Relaxed structures: Hf2Cd

In Hf2Cd, every Hf atom was replaced by Ti, Zr or Hg. Each began in the structure of Hf2Cd, and the atoms and the lattice relaxed within its symmetry.

Hf2Cd (I4/mmm), relaxed in PBE (VASP):
{"group": "I4/mmm", "cell": {"a": 3.078, "c": 13.909}, "sites": [["Cd", "2a", 0, 0, 0], ["Hf", "4e", 0, 0, 0.3271]]}

Hf2Cd (I4/mmm), relaxed in r2SCAN (GPAW):
{"group": "I4/mmm", "cell": {"a": 3.061, "c": 13.843}, "sites": [["Cd", "2a", 0, 0, 0], ["Hf", "4e", 0, 0, 0.3279]]}

Hf2Cd (I4/mmm), relaxed in rev-vdW-DF2 (CP2K):
{"group": "I4/mmm", "cell": {"a": 3.069, "c": 13.876}, "sites": [["Cd", "2a", 0, 0, 0], ["Hf", "4e", 0, 0, 0.3274]]}

Zr2Cd (I4/mmm), relaxed in r2SCAN (GPAW):
{"group": "I4/mmm", "cell": {"a": 3.08, "c": 14.007}, "sites": [["Cd", "2a", 0, 0, 0], ["Zr", "4e", 0, 0, 0.3311]]}

Hg2Cd (I4/mmm), unstable to distortion according to a learned potential, relaxed in PBE (VASP):
{"group": "I4/mmm", "cell": {"a": 3.207, "c": 15.072}, "sites": [["Cd", "2a", 0, 0, 0], ["Hg", "4e", 0, 0, 0.3367]]}

Hg2Cd (I4/mmm), unstable to distortion according to a learned potential, relaxed in rVV10 (Quantum ESPRESSO):
{"group": "I4/mmm", "cell": {"a": 3.195, "c": 15.061}, "sites": [["Cd", "2a", 0, 0, 0], ["Hg", "4e", 0, 0, 0.3363]]}

Hg2Cd (I4/mmm), unstable to distortion according to a learned potential, relaxed in rev-vdW-DF2 (CP2K):
{"group": "I4/mmm", "cell": {"a": 3.177, "c": 14.806}, "sites": [["Cd", "2a", 0, 0, 0], ["Hg", "4e", 0, 0, 0.3356]]}

Ti2Cd (I4/mmm), held on the lattice of Hf2Cd, relaxed in PBE (VASP):
{"group": "I4/mmm", "cell": {"a": 3.078, "c": 13.909}, "sites": [["Cd", "2a", 0, 0, 0], ["Ti", "4e", 0, 0, 0.3179]]}
